Relaxed structures: TiCoNiZn

In TiCoNiZn, every Ni atom was replaced by Cu or Pt. Each began in the structure of TiCoNiZn, and the atoms and the lattice relaxed within its symmetry.

TiCoNiZn (F-43m), relaxed in GAM (VASP):
{"group": "F-43m", "cell": {"a": 5.861}, "sites": [["Co", "4c", 0.25, 0.25, 0.25], ["Ni", "4d", 0.25, 0.25, 0.75], ["Ti", "4a", 0, 0, 0], ["Zn", "4b", 0, 0, 0.5]]}

TiCoNiZn (F-43m), relaxed in LDA (Quantum ESPRESSO):
{"group": "F-43m", "cell": {"a": 5.69}, "sites": [["Co", "4c", 0.25, 0.25, 0.25], ["Ni", "4d", 0.25, 0.25, 0.75], ["Ti", "4a", 0, 0, 0], ["Zn", "4b", 0, 0, 0.5]]}

TiCoNiZn (F-43m), relaxed in HSE06 (our DFT code):
{"group": "F-43m", "cell": {"a": 5.783}, "sites": [["Co", "4c", 0.25, 0.25, 0.25], ["Ni", "4d", 0.25, 0.25, 0.75], ["Ti", "4a", 0, 0, 0], ["Zn", "4b", 0, 0, 0.5]]}

TiCoNiZn (F-43m), relaxed in HSEsol (our DFT code):
{"group": "F-43m", "cell": {"a": 5.724}, "sites": [["Co", "4c", 0.25, 0.25, 0.25], ["Ni", "4d", 0.25, 0.25, 0.75], ["Ti", "4a", 0, 0, 0], ["Zn", "4b", 0, 0, 0.5]]}

TiCoCuZn (F-43m), spin-polarized, relaxed in PBEsol (our DFT code):
{"group": "F-43m", "cell": {"a": 5.827}, "sites": [["Co", "4c", 0.25, 0.25, 0.25], ["Cu", "4d", 0.25, 0.25, 0.75], ["Ti", "4a", 0, 0, 0], ["Zn", "4b", 0, 0, 0.5]]}

TiCoCuZn (F-43m), spin-polarized, relaxed in GAM (VASP) (doubtful):
{"group": "F-43m", "cell": {"a": 5.979}, "sites": [["Co", "4c", 0.25, 0.25, 0.25], ["Cu", "4d", 0.25, 0.25, 0.75], ["Ti", "4a", 0, 0, 0], ["Zn", "4b", 0, 0, 0.5]]}

TiCoCuZn (F-43m), spin-polarized, relaxed in LDA (Quantum ESPRESSO):
{"group": "F-43m", "cell": {"a": 5.755}, "sites": [["Co", "4c", 0.25, 0.25, 0.25], ["Cu", "4d", 0.25, 0.25, 0.75], ["Ti", "4a", 0, 0, 0], ["Zn", "4b", 0, 0, 0.5]]}

TiCoCuZn (F-43m), spin-polarized, relaxed in HSE06 (our DFT code):
{"group": "F-43m", "cell": {"a": 5.973}, "sites": [["Co", "4c", 0.25, 0.25, 0.25], ["Cu", "4d", 0.25, 0.25, 0.75], ["Ti", "4a", 0, 0, 0], ["Zn", "4b", 0, 0, 0.5]]}

TiCoCuZn (F-43m), spin-polarized, relaxed in HSEsol (our DFT code):
{"group": "F-43m", "cell": {"a": 5.899}, "sites": [["Co", "4c", 0.25, 0.25, 0.25], ["Cu", "4d", 0.25, 0.25, 0.75], ["Ti", "4a", 0, 0, 0], ["Zn", "4b", 0, 0, 0.5]]}

TiCoPtZn (F-43m), spin-polarized, not the ground state, relaxed in PBEsol (our DFT code):
{"group": "F-43m", "cell": {"a": 5.978}, "sites": [["Co", "4c", 0.25, 0.25, 0.25], ["Pt", "4d", 0.25, 0.25, 0.75], ["Ti", "4a", 0, 0, 0], ["Zn", "4b", 0, 0, 0.5]]}

TiCoPtZn (F-43m), spin-polarized, not the ground state, relaxed in GAM (VASP):
{"group": "F-43m", "cell": {"a": 6.088}, "sites": [["Co", "4c", 0.25, 0.25, 0.25], ["Pt", "4d", 0.25, 0.25, 0.75], ["Ti", "4a", 0, 0, 0], ["Zn", "4b", 0, 0, 0.5]]}

TiCoPtZn (F-43m), spin-polarized, not the ground state, relaxed in LDA (Quantum ESPRESSO):
{"group": "F-43m", "cell": {"a": 5.91}, "sites": [["Co", "4c", 0.25, 0.25, 0.25], ["Pt", "4d", 0.25, 0.25, 0.75], ["Ti", "4a", 0, 0, 0], ["Zn", "4b", 0, 0, 0.5]]}

TiCoPtZn (F-43m), spin-polarized, not the ground state, relaxed in HSEsol (our DFT code):
{"group": "F-43m", "cell": {"a": 6.013}, "sites": [["Co", "4c", 0.25, 0.25, 0.25], ["Pt", "4d", 0.25, 0.25, 0.75], ["Ti", "4a", 0, 0, 0], ["Zn", "4b", 0, 0, 0.5]]}

TiCoPtZn (F-43m), held on the lattice of TiCoNiZn, spin-polarized, relaxed in r2SCAN (our DFT code):
{"group": "F-43m", "cell": {"a": 5.78}, "sites": [["Co", "4c", 0.25, 0.25, 0.25], ["Pt", "4d", 0.25, 0.25, 0.75], ["Ti", "4a", 0, 0, 0], ["Zn", "4b", 0, 0, 0.5]]}

TiCoPtZn (F-43m), held on the lattice of TiCoNiZn, spin-polarized, relaxed in PBEsol (our DFT code):
{"group": "F-43m", "cell": {"a": 5.757}, "sites": [["Co", "4c", 0.25, 0.25, 0.25], ["Pt", "4d", 0.25, 0.25, 0.75], ["Ti", "4a", 0, 0, 0], ["Zn", "4b", 0, 0, 0.5]]}

TiCoPtZn (F-43m), held on the lattice of TiCoNiZn, spin-polarized, relaxed in GAM (VASP):
{"group": "F-43m", "cell": {"a": 5.861}, "sites": [["Co", "4c", 0.25, 0.25, 0.25], ["Pt", "4d", 0.25, 0.25, 0.75], ["Ti", "4a", 0, 0, 0], ["Zn", "4b", 0, 0, 0.5]]}

TiCoPtZn (F-43m), held on the lattice of TiCoNiZn, spin-polarized, relaxed in LDA (Quantum ESPRESSO) (doubtful):
{"group": "F-43m", "cell": {"a": 5.69}, "sites": [["Co", "4c", 0.25, 0.25, 0.25], ["Pt", "4d", 0.25, 0.25, 0.75], ["Ti", "4a", 0, 0, 0], ["Zn", "4b", 0, 0, 0.5]]}

TiCoPtZn (F-43m), held on the lattice of TiCoNiZn, spin-polarized, relaxed in HSE06 (our DFT code):
{"group": "F-43m", "cell": {"a": 5.783}, "sites": [["Co", "4c", 0.25, 0.25, 0.25], ["Pt", "4d", 0.25, 0.25, 0.75], ["Ti", "4a", 0, 0, 0], ["Zn", "4b", 0, 0, 0.5]]}

TiCoPtZn (F-43m), held on the lattice of TiCoNiZn, spin-polarized, relaxed in HSEsol (our DFT code):
{"group": "F-43m", "cell": {"a": 5.724}, "sites": [["Co", "4c", 0.25, 0.25, 0.25], ["Pt", "4d", 0.25, 0.25, 0.75], ["Ti", "4a", 0, 0, 0], ["Zn", "4b", 0, 0, 0.5]]}
